Relaxed structures: TaWN2

The Ta and W atoms of TaWN2 were arranged in different patterns on the sites that they share. All patterns used one cell of 12 atoms with 6 of these sites, and the atoms and the lattice relaxed.

TaWN2 (Pmm2), Pmm2 order with 33% unlike pairs, relaxed in PBEsol (Quantum ESPRESSO):
{"group": "Pmm2", "cell": {"a": 2.865, "b": 2.885, "c": 14.996}, "sites": [["N", "1a", 0, 0, 0.2224], ["N", "1a", 0, 0, 0.5562], ["N", "1a", 0, 0, 0.8886], ["N", "1b", 0, 0.5, 0.0531], ["N", "1b", 0, 0.5, 0.3912], ["N", "1b", 0, 0.5, 0.7213], ["Ta", "1c", 0.5, 0, 0.3354], ["Ta", "1d", 0.5, 0.5, 0.1651], ["Ta", "1d", 0.5, 0.5, 0.8325], ["W", "1c", 0.5, 0, 0.6653], ["W", "1c", 0.5, 0, 0.9996], ["W", "1d", 0.5, 0.5, 0.5026]]}

TaWN2 (Pmm2), Pmm2 order with 50% unlike pairs, relaxed in PBEsol (Quantum ESPRESSO):
{"group": "Pmm2", "cell": {"a": 2.86, "b": 2.889, "c": 4.999}, "sites": [["N", "1a", 0, 0, 0.6605], ["N", "1b", 0, 0.5, 0.1575], ["Ta", "1d", 0.5, 0.5, 0.4917], ["W", "1c", 0.5, 0, 0.9942]]}

TaWN2 (Pmm2), Pmm2 order with 17% unlike pairs, relaxed in PBEsol (Quantum ESPRESSO):
{"group": "Pmm2", "cell": {"a": 2.866, "b": 2.883, "c": 15.008}, "sites": [["N", "1a", 0, 0, 0.2213], ["N", "1a", 0, 0, 0.5545], ["N", "1a", 0, 0, 0.8826], ["N", "1b", 0, 0.5, 0.0511], ["N", "1b", 0, 0.5, 0.3895], ["N", "1b", 0, 0.5, 0.7194], ["Ta", "1c", 0.5, 0, 0.3339], ["Ta", "1c", 0.5, 0, 0.9943], ["Ta", "1d", 0.5, 0.5, 0.1643], ["W", "1c", 0.5, 0, 0.6638], ["W", "1d", 0.5, 0.5, 0.5012], ["W", "1d", 0.5, 0.5, 0.828]]}
